Relaxed structures: Sr5Bi2OTe

Hydrostatic pressure was applied to Sr5Bi2OTe. The atoms and the lattice relaxed at each pressure.

Sr5Bi2OTe (P4/mmm), relaxed in r2SCAN (VASP):
{"group": "P4/mmm", "cell": {"a": 4.981, "c": 12.158}, "sites": [["Bi", "2g", 0, 0, 0.2954], ["O", "1d", 0.5, 0.5, 0.5], ["Sr", "1a", 0, 0, 0], ["Sr", "2e", 0, 0.5, 0.5], ["Sr", "2h", 0.5, 0.5, 0.2646], ["Te", "1c", 0.5, 0.5, 0]]}

Sr5Bi2OTe (P4/mmm), at 1.5 GPa, relaxed in r2SCAN (VASP):
{"group": "P4/mmm", "cell": {"a": 4.925, "c": 12.003}, "sites": [["Bi", "2g", 0, 0, 0.294], ["O", "1d", 0.5, 0.5, 0.5], ["Sr", "1a", 0, 0, 0], ["Sr", "2e", 0, 0.5, 0.5], ["Sr", "2h", 0.5, 0.5, 0.2644], ["Te", "1c", 0.5, 0.5, 0]]}

Sr5Bi2OTe (P4/mmm), at 1.5 GPa, relaxed in PBEsol (VASP):
{"group": "P4/mmm", "cell": {"a": 4.873, "c": 11.865}, "sites": [["Bi", "2g", 0, 0, 0.2931], ["O", "1d", 0.5, 0.5, 0.5], ["Sr", "1a", 0, 0, 0], ["Sr", "2e", 0, 0.5, 0.5], ["Sr", "2h", 0.5, 0.5, 0.2644], ["Te", "1c", 0.5, 0.5, 0]]}

Sr5Bi2OTe (P4/mmm), at 3 GPa, relaxed in r2SCAN (VASP):
{"group": "P4/mmm", "cell": {"a": 4.876, "c": 11.871}, "sites": [["Bi", "2g", 0, 0, 0.293], ["O", "1d", 0.5, 0.5, 0.5], ["Sr", "1a", 0, 0, 0], ["Sr", "2e", 0, 0.5, 0.5], ["Sr", "2h", 0.5, 0.5, 0.2643], ["Te", "1c", 0.5, 0.5, 0]]}

Sr5Bi2OTe (P4/mmm), at 3 GPa, relaxed in PBEsol (VASP):
{"group": "P4/mmm", "cell": {"a": 4.824, "c": 11.734}, "sites": [["Bi", "2g", 0, 0, 0.292], ["O", "1d", 0.5, 0.5, 0.5], ["Sr", "1a", 0, 0, 0], ["Sr", "2e", 0, 0.5, 0.5], ["Sr", "2h", 0.5, 0.5, 0.2644], ["Te", "1c", 0.5, 0.5, 0]]}

Sr5Bi2OTe (P4/mmm), at 4.5 GPa, relaxed in r2SCAN (VASP):
{"group": "P4/mmm", "cell": {"a": 4.832, "c": 11.755}, "sites": [["Bi", "2g", 0, 0, 0.292], ["O", "1d", 0.5, 0.5, 0.5], ["Sr", "1a", 0, 0, 0], ["Sr", "2e", 0, 0.5, 0.5], ["Sr", "2h", 0.5, 0.5, 0.2643], ["Te", "1c", 0.5, 0.5, 0]]}

Sr5Bi2OTe (P4/mmm), at 4.5 GPa, relaxed in PBEsol (VASP):
{"group": "P4/mmm", "cell": {"a": 4.782, "c": 11.622}, "sites": [["Bi", "2g", 0, 0, 0.2911], ["O", "1d", 0.5, 0.5, 0.5], ["Sr", "1a", 0, 0, 0], ["Sr", "2e", 0, 0.5, 0.5], ["Sr", "2h", 0.5, 0.5, 0.2644], ["Te", "1c", 0.5, 0.5, 0]]}
